Crystal record: TaMoIn6 (P4/mmm)

The starting structure is that of NbMoAl6 (P4/mmm), with Al replaced by In and Nb replaced by Ta.

PBE: plane-wave DFT (Quantum ESPRESSO), gave the structure
SevenNet-l3i5: machine-learned potential, relaxed for itself

Computing times, on virtual CPUs of a shared server
Method | k-points | One run
PBE (Quantum ESPRESSO) | 8×8×4 | 2.6 min on 8 CPUs
SevenNet-l3i5 | n/a | under 1 s on 1 CPU
One run is the wall time to compute the 8-atom cell from scratch, at fixed geometry with those k-points, plus any analysis of its bands, orbitals and charges, which differs between methods.

The density of states is a broadened average over interpolated bands, and can be 20% or more from the value at the Fermi level itself. The orbitals' densities at the program's own Fermi level add up to more than the PBE density of states. Two such values in three are over 10% too low, and some by half. The spins were started parallel, and another order may lie lower.

Property | Method and value
Formation energy (eV/atom) | PBE gives 0.295, SevenNet-l3i5 gives 0.306
Spin moment per atom (μB) | PBE gives 0.12
Volume per atom (Å³) | PBE gives 20.99, SevenNet-l3i5 gives 20.67
Density of states at E_F (states/eV per atom) | PBE gives 0.28

It has no band gap in PBE, and the states at the Fermi level are mainly Mo d and Ta d.

At 0 K, SevenNet-l3i5 finds it unstable, with imaginary vibration at the zone centre (down to 48i cm⁻¹). In PBE it is unstable against its elements.

The crystal is tetragonal (P4/mmm). Its primitive cell in POSCAR format:
TaMoIn6
1.0
0 0 4.2282
-4.2282 0 0
0 -9.391 0
Mo In Ta
1 6 1
Direct
0 0 0
0.5 0.5 0
0 0 0.5
0 0.5 0.2465
0.5 0 0.7535
0.5 0 0.2465
0 0.5 0.7535
0.5 0.5 0.5